Relaxed structures: Sr2ZrO4

A uniaxial stress strained Sr2ZrO4 along [110]. Positive strain is tensile. Indices refer to the conventional cell of the ordered crystal (I4/mmm). The atoms and the rest of the lattice relaxed, so that the only stress is the imposed one.

Sr2ZrO4 (I4/mmm), -0.5% uniaxial strain along [110], relaxed in r2SCAN (VASP):
{"group": "Fmmm", "cell": {"a": 5.802, "b": 5.842, "c": 12.794}, "sites": [["O", "8e", 0.25, 0.25, 0], ["O", "8i", 0, 0, 0.165], ["Sr", "8i", 0, 0, 0.3528], ["Zr", "4a", 0, 0, 0]]}

Sr2ZrO4 (I4/mmm), -0.5% uniaxial strain along [110], relaxed in PBEsol (GPAW):
{"group": "Fmmm", "cell": {"a": 5.766, "b": 5.808, "c": 12.687}, "sites": [["O", "8e", 0.25, 0.25, 0], ["O", "8i", 0, 0, 0.1653], ["Sr", "8i", 0, 0, 0.3531], ["Zr", "4a", 0, 0, 0]]}

Sr2ZrO4 (I4/mmm), +0.5% uniaxial strain along [110], relaxed in r2SCAN (VASP):
{"group": "Fmmm", "cell": {"a": 5.819, "b": 5.86, "c": 12.77}, "sites": [["O", "8e", 0.25, 0.25, 0], ["O", "8i", 0, 0, 0.1651], ["Sr", "8i", 0, 0, 0.353], ["Zr", "4a", 0, 0, 0]]}

Sr2ZrO4 (I4/mmm), +0.5% uniaxial strain along [110], relaxed in PBEsol (GPAW):
{"group": "Fmmm", "cell": {"a": 5.783, "b": 5.824, "c": 12.665}, "sites": [["O", "8e", 0.25, 0.25, 0], ["O", "8i", 0, 0, 0.1654], ["Sr", "8i", 0, 0, 0.3533], ["Zr", "4a", 0, 0, 0]]}

Sr2ZrO4 (I4/mmm), +1% uniaxial strain along [110], relaxed in r2SCAN (VASP):
{"group": "Fmmm", "cell": {"a": 5.808, "b": 5.889, "c": 12.759}, "sites": [["O", "8e", 0.25, 0.25, 0], ["O", "8i", 0, 0, 0.1651], ["Sr", "8i", 0, 0, 0.3531], ["Zr", "4a", 0, 0, 0]]}

Sr2ZrO4 (I4/mmm), +1% uniaxial strain along [110], relaxed in PBEsol (GPAW):
{"group": "Fmmm", "cell": {"a": 5.772, "b": 5.853, "c": 12.654}, "sites": [["O", "8e", 0.25, 0.25, 0], ["O", "8i", 0, 0, 0.1654], ["Sr", "8i", 0, 0, 0.3534], ["Zr", "4a", 0, 0, 0]]}

Sr2ZrO4 (I4/mmm), +1% uniaxial strain along [110], other dimensions held, relaxed in r2SCAN (VASP):
{"group": "Fmmm", "cell": {"a": 5.831, "b": 5.889, "c": 12.782}, "sites": [["O", "8e", 0.25, 0.25, 0], ["O", "8i", 0, 0, 0.1649], ["Sr", "8i", 0, 0, 0.3531], ["Zr", "4a", 0, 0, 0]]}

Sr2ZrO4 (I4/mmm), +1% uniaxial strain along [110], other dimensions held, relaxed in PBEsol (GPAW):
{"group": "Fmmm", "cell": {"a": 5.795, "b": 5.853, "c": 12.676}, "sites": [["O", "8e", 0.25, 0.25, 0], ["O", "8i", 0, 0, 0.1653], ["Sr", "8i", 0, 0, 0.3534], ["Zr", "4a", 0, 0, 0]]}
